Relaxed structures: FeSi

Films of FeSi with (001) faces were cut to different thicknesses. Each has the bulk's composition, and bare surfaces. The in-plane lattice was held at the bulk's, and all atoms relaxed.

The (001) surface of FeSi (P213), 6.7 Å film, relaxed in r2SCAN (doubtful):
12
Lattice="4.4031 0 0 0 4.4031 0 0 0 18.4611" pbc="T T F"
Si 2.876 2.922 6.645
Fe 0.654 3.726 6.676
Si 0.663 1.515 7.333
Fe 2.81 0.638 7.527
Fe 3.792 2.795 8.768
Si 1.513 3.718 8.826
Si 3.714 0.685 9.635
Fe 1.59 1.608 9.693
Fe 0.608 3.765 10.934
Si 2.865 2.888 11.128
Fe 2.855 0.677 11.785
Si 0.675 1.481 11.816

The (001) surface of FeSi (P213), 6.7 Å film, relaxed in r2SCAN+rVV10 (doubtful):
12
Lattice="4.3949 0 0 0 4.3949 0 0 0 18.4611" pbc="T T F"
Si 2.871 2.913 6.643
Fe 0.652 3.722 6.678
Si 0.663 1.514 7.334
Fe 2.805 0.637 7.528
Fe 3.784 2.79 8.768
Si 1.51 3.713 8.827
Si 3.708 0.682 9.634
Fe 1.586 1.605 9.693
Fe 0.608 3.758 10.933
Si 2.86 2.881 11.127
Fe 2.85 0.673 11.783
Si 0.673 1.482 11.818

The (001) surface of FeSi (P213), 11.1 Å film, relaxed in r2SCAN (doubtful):
20
Lattice="4.4031 0 0 0 4.4031 0 0 0 22.909" pbc="T T F"
Si 2.882 2.924 6.663
Fe 0.658 3.718 6.694
Si 0.667 1.507 7.359
Fe 2.806 0.64 7.553
Fe 3.793 2.795 8.788
Si 1.516 3.699 8.841
Si 3.701 0.686 9.651
Fe 1.596 1.596 9.752
Fe 0.603 3.799 10.956
Si 2.892 2.899 11.055
Si 0.69 1.504 11.854
Fe 2.804 0.604 11.953
Fe 3.798 2.807 13.157
Si 1.5 3.717 13.258
Si 3.717 0.704 14.068
Fe 1.591 1.608 14.121
Fe 0.605 3.763 15.356
Si 2.869 2.896 15.55
Fe 2.859 0.685 16.215
Si 0.68 1.479 16.246

The (001) surface of FeSi (P213), 11.1 Å film, relaxed in PBE (doubtful):
20
Lattice="4.4479 0 0 0 4.4479 0 0 0 22.909" pbc="T T F"
Si 2.833 2.944 6.64
Fe 0.614 3.773 6.67
Si 0.704 1.542 7.282
Fe 2.858 0.668 7.525
Fe 3.841 2.82 8.776
Si 1.546 3.745 8.808
Si 3.755 0.692 9.629
Fe 1.624 1.616 9.743
Fe 0.621 3.837 10.948
Si 2.931 2.932 11.05
Si 0.707 1.516 11.859
Fe 2.845 0.611 11.96
Fe 3.848 2.832 13.166
Si 1.531 3.756 13.28
Si 3.77 0.703 14.101
Fe 1.617 1.628 14.133
Fe 0.634 3.78 15.384
Si 2.928 2.906 15.627
Fe 2.838 0.675 16.239
Si 0.609 1.504 16.269

The (001) surface of FeSi (P213), 11.1 Å film, relaxed in r2SCAN+rVV10 (doubtful):
20
Lattice="4.3949 0 0 0 4.3949 0 0 0 22.909" pbc="T T F"
Si 2.878 2.916 6.665
Fe 0.658 3.715 6.7
Si 0.667 1.508 7.365
Fe 2.801 0.638 7.558
Fe 3.784 2.791 8.792
Si 1.513 3.693 8.847
Si 3.695 0.684 9.655
Fe 1.592 1.592 9.754
Fe 0.602 3.791 10.959
Si 2.885 2.893 11.056
Si 0.688 1.502 11.853
Fe 2.799 0.604 11.95
Fe 3.79 2.803 13.155
Si 1.497 3.71 13.254
Si 3.71 0.702 14.062
Fe 1.587 1.604 14.117
Fe 0.604 3.757 15.351
Si 2.864 2.887 15.544
Fe 2.855 0.68 16.209
Si 0.681 1.479 16.244

The (001) surface of FeSi (P213), 15.6 Å film, relaxed in r2SCAN (doubtful):
28
Lattice="4.4031 0 0 0 4.4031 0 0 0 27.3569" pbc="T T F"
Si 2.881 2.926 6.685
Fe 0.657 3.718 6.717
Si 0.669 1.507 7.379
Fe 2.807 0.639 7.574
Fe 3.796 2.794 8.809
Si 1.518 3.698 8.864
Si 3.703 0.688 9.672
Fe 1.598 1.594 9.776
Fe 0.603 3.8 10.981
Si 2.894 2.902 11.072
Si 0.696 1.504 11.875
Fe 2.802 0.603 11.98
Fe 3.797 2.803 13.18
Si 1.499 3.704 13.273
Si 3.701 0.699 14.083
Fe 1.596 1.601 14.177
Fe 0.601 3.8 15.376
Si 2.897 2.899 15.482
Si 0.693 1.501 16.285
Fe 2.804 0.603 16.376
Fe 3.8 2.809 17.581
Si 1.501 3.715 17.685
Si 3.72 0.705 18.493
Fe 1.594 1.609 18.548
Fe 0.605 3.764 19.783
Si 2.87 2.896 19.978
Fe 2.858 0.686 20.64
Si 0.679 1.477 20.672

The (001) surface of FeSi (P213), 15.6 Å film, relaxed in PBE (doubtful):
28
Lattice="4.4479 0 0 0 4.4479 0 0 0 27.3569" pbc="T T F"
Si 2.837 2.941 6.644
Fe 0.616 3.779 6.672
Si 0.703 1.547 7.279
Fe 2.857 0.667 7.521
Fe 3.838 2.815 8.779
Si 1.542 3.746 8.81
Si 3.75 0.687 9.627
Fe 1.624 1.615 9.742
Si 2.929 2.933 11.046
Fe 0.615 3.838 10.956
Si 0.709 1.516 11.854
Fe 2.836 0.608 11.969
Fe 3.847 2.83 13.172
Si 1.523 3.739 13.27
Si 3.747 0.709 14.087
Fe 1.623 1.618 14.185
Fe 0.612 3.84 15.388
Si 2.933 2.932 15.503
Si 0.705 1.515 16.31
Fe 2.839 0.61 16.401
Fe 3.848 2.833 17.615
Si 1.526 3.761 17.73
Si 3.766 0.702 18.547
Fe 1.614 1.633 18.578
Fe 0.633 3.78 19.836
Si 2.927 2.901 20.078
Fe 2.84 0.669 20.684
Si 0.613 1.507 20.713

The (001) surface of FeSi (P213), 15.6 Å film, relaxed in r2SCAN+rVV10 (doubtful):
28
Lattice="4.3949 0 0 0 4.3949 0 0 0 27.3569" pbc="T T F"
Si 2.88 2.919 6.691
Fe 0.659 3.714 6.725
Si 0.667 1.506 7.391
Fe 2.801 0.638 7.583
Fe 3.787 2.79 8.817
Si 1.515 3.691 8.873
Si 3.696 0.686 9.679
Fe 1.593 1.59 9.782
Fe 0.603 3.792 10.987
Si 2.889 2.896 11.076
Si 0.693 1.501 11.879
Fe 2.798 0.603 11.982
Fe 3.788 2.799 13.182
Si 1.496 3.698 13.274
Si 3.694 0.697 14.083
Fe 1.591 1.596 14.175
Fe 0.6 3.791 15.375
Si 2.891 2.894 15.478
Si 0.691 1.499 16.281
Fe 2.8 0.603 16.37
Fe 3.791 2.805 17.575
Si 1.498 3.709 17.678
Si 3.712 0.704 18.484
Fe 1.59 1.605 18.54
Fe 0.603 3.757 19.774
Si 2.865 2.889 19.966
Fe 2.856 0.681 20.631
Si 0.683 1.476 20.666

The (001) surface of FeSi (P213), 20.0 Å film, relaxed in r2SCAN (doubtful):
36
Lattice="4.4031 0 0 0 4.4031 0 0 0 31.8048" pbc="T T F"
Si 2.886 2.925 6.708
Fe 0.661 3.718 6.739
Si 0.669 1.507 7.403
Fe 2.807 0.639 7.597
Fe 3.796 2.794 8.832
Si 1.519 3.697 8.888
Si 3.703 0.687 9.694
Fe 1.599 1.594 9.799
Fe 0.603 3.8 11.005
Si 2.895 2.902 11.095
Si 0.696 1.504 11.897
Fe 2.802 0.603 12.003
Fe 3.798 2.802 13.204
Si 1.499 3.703 13.297
Si 3.7 0.699 14.103
Fe 1.596 1.599 14.201
Fe 0.599 3.801 15.403
Si 2.897 2.901 15.499
Si 0.696 1.502 16.305
Fe 2.801 0.602 16.402
Fe 3.797 2.804 17.604
Si 1.499 3.704 17.701
Si 3.701 0.7 18.508
Fe 1.596 1.601 18.601
Fe 0.601 3.8 19.802
Si 2.898 2.899 19.908
Si 0.694 1.501 20.709
Fe 2.805 0.603 20.8
Fe 3.801 2.809 22.006
Si 1.502 3.716 22.11
Si 3.72 0.706 22.917
Fe 1.595 1.609 22.973
Fe 0.605 3.764 24.208
Si 2.871 2.896 24.402
Fe 2.862 0.686 25.065
Si 0.684 1.478 25.096

The (001) surface of FeSi (P213), 20.0 Å film, relaxed in PBE (doubtful):
36
Lattice="4.4479 0 0 0 4.4479 0 0 0 31.8048" pbc="T T F"
Si 2.837 2.942 6.644
Fe 0.616 3.779 6.672
Si 0.701 1.547 7.278
Fe 2.855 0.667 7.52
Fe 3.838 2.814 8.778
Si 1.54 3.746 8.811
Si 3.748 0.687 9.627
Fe 1.624 1.616 9.741
Si 2.929 2.932 11.049
Fe 0.613 3.839 10.956
Si 0.709 1.517 11.853
Fe 2.834 0.607 11.969
Fe 3.846 2.829 13.174
Si 1.521 3.739 13.272
Si 3.744 0.709 14.084
Fe 1.622 1.617 14.187
Fe 0.609 3.842 15.395
Si 2.934 2.933 15.497
Si 0.71 1.515 16.308
Fe 2.833 0.606 16.41
Fe 3.846 2.83 17.617
Si 1.52 3.739 17.721
Si 3.745 0.709 18.533
Fe 1.622 1.619 18.631
Fe 0.61 3.841 19.836
Si 2.933 2.931 19.952
Fe 2.837 0.609 20.849
Si 0.705 1.516 20.756
Fe 3.848 2.832 22.064
Si 1.524 3.761 22.178
Si 3.764 0.702 22.994
Fe 1.614 1.634 23.027
Fe 0.631 3.781 24.284
Si 2.925 2.901 24.526
Fe 2.84 0.669 25.133
Si 0.613 1.506 25.161

The (001) surface of FeSi (P213), 20.0 Å film, relaxed in r2SCAN+rVV10 (doubtful):
36
Lattice="4.3949 0 0 0 4.3949 0 0 0 31.8048" pbc="T T F"
Si 2.882 2.918 6.718
Fe 0.66 3.714 6.751
Si 0.668 1.506 7.417
Fe 2.802 0.638 7.609
Fe 3.788 2.79 8.843
Si 1.516 3.69 8.899
Si 3.696 0.686 9.705
Fe 1.595 1.59 9.808
Fe 0.603 3.792 11.014
Si 2.89 2.896 11.103
Si 0.694 1.501 11.904
Fe 2.798 0.603 12.009
Fe 3.789 2.798 13.21
Si 1.497 3.697 13.301
Si 3.694 0.697 14.107
Fe 1.592 1.595 14.203
Fe 0.599 3.793 15.405
Si 2.891 2.895 15.5
Si 0.694 1.5 16.305
Fe 2.797 0.602 16.4
Fe 3.789 2.8 17.602
Si 1.496 3.698 17.698
Si 3.694 0.698 18.504
Fe 1.592 1.596 18.595
Fe 0.601 3.792 19.796
Si 2.892 2.894 19.9
Si 0.692 1.499 20.702
Fe 2.801 0.603 20.79
Fe 3.792 2.805 21.997
Si 1.499 3.709 22.099
Si 3.713 0.704 22.905
Fe 1.591 1.605 22.961
Fe 0.604 3.757 24.196
Si 2.865 2.889 24.388
Fe 2.858 0.681 25.053
Si 0.684 1.476 25.087
